Relaxed structures: TiSi2

In TiSi2, one Ti atom in 10 was replaced by Nb or Ta. All runs used one cell of 30 atoms, in which the atoms and the lattice relaxed.

Ta substituting for Ti in TiSi2 (C2/c), 1 in 10, relaxed in r2SCAN:
30
Lattice="1.764 6.7683 3.5738 -1.764 6.7683 -3.5738 -7.0505 0 3.571" pbc="T T T"
Si -1.778 3.414 -0.894
Si -3.525 5.981 -0.889
Ti -1.764 8.17 -0.904
Si -1.784 0.771 0.901
Si -3.526 3.382 0.892
Si 0 3.406 0.907
Ti -5.287 5.372 0.891
Ti -1.764 5.372 0.893
Si -7.03 7.535 0.904
Si -0.021 7.535 0.88
Si -3.526 7.566 0.892
Si -5.289 10.148 0.896
Si -1.762 10.148 0.889
Ti -3.526 12.137 0.892
Ti -0.003 12.14 0.886
Ta -7.051 1.417 2.678
Ti -3.53 1.404 2.68
Si -5.273 3.414 2.678
Si -1.766 3.386 2.678
Si -7.051 5.958 2.678
Si -3.526 5.981 2.673
Si -0.01 5.955 2.68
Ti -5.287 8.17 2.688
Ti -1.757 8.172 2.678
Si -7.051 10.152 2.678
Si -3.521 10.154 2.68
Si -5.277 12.723 2.678
Ti -5.284 5.372 4.472
Si -3.503 7.539 4.457
Si -5.287 10.175 4.451

Ta substituting for Ti in TiSi2 (C2/c), 1 in 10, relaxed in PBEsol:
30
Lattice="1.7579 6.6868 3.566 -1.7579 6.6868 -3.566 -7.029 0 3.5647" pbc="T T T"
Si -1.773 3.376 -0.892
Si -3.514 5.886 -0.887
Ti -1.76 8.062 -0.904
Si -1.782 0.783 0.902
Si -3.515 3.34 0.891
Si -0.001 3.367 0.906
Ti -5.27 5.317 0.89
Ti -1.759 5.317 0.892
Si -7.005 7.466 0.906
Si -3.515 7.497 0.891
Si -0.024 7.466 0.876
Si -5.272 10.024 0.896
Si -1.757 10.024 0.886
Ti -3.515 12 0.891
Ti -0.003 12.004 0.884
Ta -7.029 1.389 2.673
Ti -3.52 1.379 2.676
Si -1.762 3.346 2.673
Si -5.256 3.376 2.674
Si -7.029 5.861 2.673
Si -3.515 5.886 2.669
Si -0.012 5.861 2.674
Ti -5.269 8.062 2.685
Ti -1.752 8.066 2.672
Si -7.029 10.03 2.673
Si -3.509 10.033 2.675
Si -5.26 12.547 2.674
Si -3.489 7.47 4.446
Si -5.27 10.054 4.442
Ti -5.268 5.317 4.464
